Relaxed structures: YGaSiGe

In YGaSiGe, every Ge atom was replaced by Sn or Pb. Each began in the structure of YGaSiGe, and the atoms and the lattice relaxed within its symmetry.

YGaSiGe (P4/mmm), unstable to distortion according to a learned potential, relaxed in r2SCAN:
{"group": "P4/mmm", "cell": {"a": 4.236, "c": 8.463}, "sites": [["Ga", "2h", 0.5, 0.5, 0.2265], ["Ge", "2e", 0, 0.5, 0.5], ["Si", "2f", 0, 0.5, 0], ["Y", "2g", 0, 0, 0.2459]]}

YGaSiGe (P4/mmm), unstable to distortion according to a learned potential, relaxed in PBEsol:
{"group": "P4/mmm", "cell": {"a": 4.198, "c": 8.346}, "sites": [["Ga", "2h", 0.5, 0.5, 0.2315], ["Ge", "2e", 0, 0.5, 0.5], ["Si", "2f", 0, 0.5, 0], ["Y", "2g", 0, 0, 0.2449]]}

YGaSiGe (P4/mmm), unstable to distortion according to a learned potential, relaxed in r2SCAN+SOC:
{"group": "P4/mmm", "cell": {"a": 4.236, "c": 8.461}, "sites": [["Ga", "2h", 0.5, 0.5, 0.2265], ["Ge", "2e", 0, 0.5, 0.5], ["Si", "2f", 0, 0.5, 0], ["Y", "2g", 0, 0, 0.2459]]}

YGaSiGe (P4/mmm), unstable to distortion according to a learned potential, relaxed in HSE06:
{"group": "P4/mmm", "cell": {"a": 4.287, "c": 8.257}, "sites": [["Ga", "2h", 0.5, 0.5, 0.2297], ["Ge", "2e", 0, 0.5, 0.5], ["Si", "2f", 0, 0.5, 0], ["Y", "2g", 0, 0, 0.2428]]}

YGaSiGe (P4/mmm), unstable to distortion according to a learned potential, relaxed in HISS+SOC:
{"group": "P4/mmm", "cell": {"a": 4.268, "c": 8.257}, "sites": [["Ga", "2h", 0.5, 0.5, 0.2277], ["Ge", "2e", 0, 0.5, 0.5], ["Si", "2f", 0, 0.5, 0], ["Y", "2g", 0, 0, 0.2431]]}

YGaSnSi (P4/mmm), unstable to distortion according to a learned potential, relaxed in PBEsol:
{"group": "P4/mmm", "cell": {"a": 4.282, "c": 8.921}, "sites": [["Ga", "2h", 0.5, 0.5, 0.2016], ["Si", "2f", 0, 0.5, 0], ["Sn", "2e", 0, 0.5, 0.5], ["Y", "2g", 0, 0, 0.2218]]}

YGaSnSi (P4/mmm), unstable to distortion according to a learned potential, relaxed in r2SCAN+SOC:
{"group": "P4/mmm", "cell": {"a": 4.315, "c": 9.081}, "sites": [["Ga", "2h", 0.5, 0.5, 0.1948], ["Si", "2f", 0, 0.5, 0], ["Sn", "2e", 0, 0.5, 0.5], ["Y", "2g", 0, 0, 0.2223]]}

YGaSnSi (P4/mmm), unstable to distortion according to a learned potential, relaxed in HSE06:
{"group": "P4/mmm", "cell": {"a": 4.309, "c": 9.06}, "sites": [["Ga", "2h", 0.5, 0.5, 0.2005], ["Si", "2f", 0, 0.5, 0], ["Sn", "2e", 0, 0.5, 0.5], ["Y", "2g", 0, 0, 0.2211]]}

YGaSnSi (P4/mmm), unstable to distortion according to a learned potential, relaxed in HISS+SOC:
{"group": "P4/mmm", "cell": {"a": 4.29, "c": 9.06}, "sites": [["Ga", "2h", 0.5, 0.5, 0.1976], ["Si", "2f", 0, 0.5, 0], ["Sn", "2e", 0, 0.5, 0.5], ["Y", "2g", 0, 0, 0.2217]]}

YGaPbSi (P4/mmm), unstable to distortion according to a learned potential, relaxed in PBEsol:
{"group": "P4/mmm", "cell": {"a": 4.355, "c": 9.058}, "sites": [["Ga", "2h", 0.5, 0.5, 0.1948], ["Pb", "2e", 0, 0.5, 0.5], ["Si", "2f", 0, 0.5, 0], ["Y", "2g", 0, 0, 0.2117]]}

YGaPbSi (P4/mmm), unstable to distortion according to a learned potential, relaxed in r2SCAN+SOC:
{"group": "P4/mmm", "cell": {"a": 4.387, "c": 9.21}, "sites": [["Ga", "2h", 0.5, 0.5, 0.1855], ["Pb", "2e", 0, 0.5, 0.5], ["Si", "2f", 0, 0.5, 0], ["Y", "2g", 0, 0, 0.2125]]}

YGaPbSi (P4/mmm), unstable to distortion according to a learned potential, relaxed in HSE06:
{"group": "P4/mmm", "cell": {"a": 4.4, "c": 9.111}, "sites": [["Ga", "2h", 0.5, 0.5, 0.1973], ["Pb", "2e", 0, 0.5, 0.5], ["Si", "2f", 0, 0.5, 0], ["Y", "2g", 0, 0, 0.2137]]}

YGaPbSi (P4/mmm), unstable to distortion according to a learned potential, relaxed in HISS+SOC:
{"group": "P4/mmm", "cell": {"a": 4.369, "c": 9.156}, "sites": [["Ga", "2h", 0.5, 0.5, 0.1896], ["Pb", "2e", 0, 0.5, 0.5], ["Si", "2f", 0, 0.5, 0], ["Y", "2g", 0, 0, 0.215]]}

YGaSnSi (P4/mmm), held on the lattice of YGaSiGe, relaxed in r2SCAN:
{"group": "P4/mmm", "cell": {"a": 4.236, "c": 8.462}, "sites": [["Ga", "2h", 0.5, 0.5, 0.2055], ["Si", "2f", 0, 0.5, 0], ["Sn", "2e", 0, 0.5, 0.5], ["Y", "2g", 0, 0, 0.2261]]}

YGaSnSi (P4/mmm), held on the lattice of YGaSiGe, relaxed in PBEsol:
{"group": "P4/mmm", "cell": {"a": 4.198, "c": 8.346}, "sites": [["Ga", "2h", 0.5, 0.5, 0.2095], ["Si", "2f", 0, 0.5, 0], ["Sn", "2e", 0, 0.5, 0.5], ["Y", "2g", 0, 0, 0.2266]]}

YGaSnSi (P4/mmm), held on the lattice of YGaSiGe, relaxed in r2SCAN+SOC:
{"group": "P4/mmm", "cell": {"a": 4.236, "c": 8.461}, "sites": [["Ga", "2h", 0.5, 0.5, 0.2054], ["Si", "2f", 0, 0.5, 0], ["Sn", "2e", 0, 0.5, 0.5], ["Y", "2g", 0, 0, 0.2262]]}

YGaSnSi (P4/mmm), held on the lattice of YGaSiGe, relaxed in HSE06:
{"group": "P4/mmm", "cell": {"a": 4.286, "c": 8.259}, "sites": [["Ga", "2h", 0.5, 0.5, 0.2128], ["Si", "2f", 0, 0.5, 0], ["Sn", "2e", 0, 0.5, 0.5], ["Y", "2g", 0, 0, 0.2259]]}

YGaSnSi (P4/mmm), held on the lattice of YGaSiGe, relaxed in HISS+SOC:
{"group": "P4/mmm", "cell": {"a": 4.267, "c": 8.258}, "sites": [["Ga", "2h", 0.5, 0.5, 0.2117], ["Si", "2f", 0, 0.5, 0], ["Sn", "2e", 0, 0.5, 0.5], ["Y", "2g", 0, 0, 0.2261]]}
